Relaxed structures: Fe2Si

In Fe2Si, a fraction x of the Fe atoms was replaced by Ni. Every composition used one cell of 6 atoms with 4 of these sites, and the atoms and the lattice relaxed.

Fe2Si (Fmmm), spin-polarized, relaxed in PBEsol:
{"group": "Fmmm", "cell": {"a": 3.762, "b": 3.764, "c": 8.799}, "sites": [["Fe", "8i", 0, 0, 0.3387], ["Si", "4a", 0, 0, 0]]}

Ni2Si (Fmmm), relaxed in PBEsol:
{"group": "Fmmm", "cell": {"a": 3.906, "b": 3.909, "c": 8.323}, "sites": [["Ni", "8i", 0, 0, 0.3473], ["Si", "4a", 0, 0, 0]]}
